Computed properties of SrZn2AlSi (I4mm)

This crystal was built from SrZn2GaSi (I4mm) by replacing Ga by Al.

Method
We optimised the atoms and lattice with plane-wave r2SCAN in our DFT code, keeping the symmetry. For comparison we relaxed it with PBEsol (our DFT code).

Computing times, on virtual CPUs of a shared AMD EPYC server
Method | k-points | One run
r2SCAN (our DFT code) | 9×9×9 | 37 s on 1 CPU
PBEsol (our DFT code) | 9×9×9 | 28 s on 1 CPU
OFR2 (VASP) | 9×9×9 | not given
LAK (VASP) | 9×9×9 | not given
HSE06 (our DFT code) | 7×7×7 | 75 s on 2 CPUs
HSE12s (our DFT code) | 7×7×7 | 78 s on 2 CPUs
One run is the wall time to compute the 5-atom cell from scratch, at fixed geometry with those k-points, plus any analysis of its bands, orbitals and charges, which differs between methods.

The plasma energy is the unscreened one, from the bands' slopes on the Fermi surface, which was sampled on a fine grid of its own, and not on the k-mesh. It is not the plasmon's energy, which is shifted by transitions between bands. Among metals that have been measured, Drude fits to optical data mostly come within 10% of such values for simple and noble metals. They are up to about 40% lower for transition metals and their compounds, and lower still for strongly correlated ones. The mean over directions is a root mean square, and can be far from the value in any one direction: here the values in the basal plane and along c differ by a factor of up to 1.7. The resistivity is only the part that phonons cause in a perfect, ordered crystal, by the Boltzmann equation with harmonic phonons and no thermal expansion. In tests, half of 74 compounds measured 1.1 to 2 times r2SCAN's value, or 1.2 to 2.1 times PBEsol's, in part from their defects. A quarter measured more, carbides often several times as much, and a few about a third less than was computed. The mean over directions is the inverse of the mean conductivity, and is near a polycrystal's value.

Properties
Property | r2SCAN | PBEsol
Formation energy (eV/atom) | −0.333 | −0.310
Volume per atom (Å³) | 19.81 | 19.27
Resistivity from phonons at 300 K (mean over directions), in μΩ cm | 15.6 | 14.8
Drude plasma energy (mean over directions), in eV | 4.62 | 4.52

It has no band gap in r2SCAN. It has none in HSE06 or HSE12s either.

Stability
At 0 K, r2SCAN finds no imaginary vibration in a supercell of 135 atoms.

Structure
Tetragonal, I4mm (No. 107), with a = 4.289 Å, c = 10.770 Å
Si 2a (0, 0, 0.3844)
Zn 4b (0, 1/2, 0.2536)
Al 2a (0, 0, 0.6180)
Sr 2a (0, 0, 0.9980)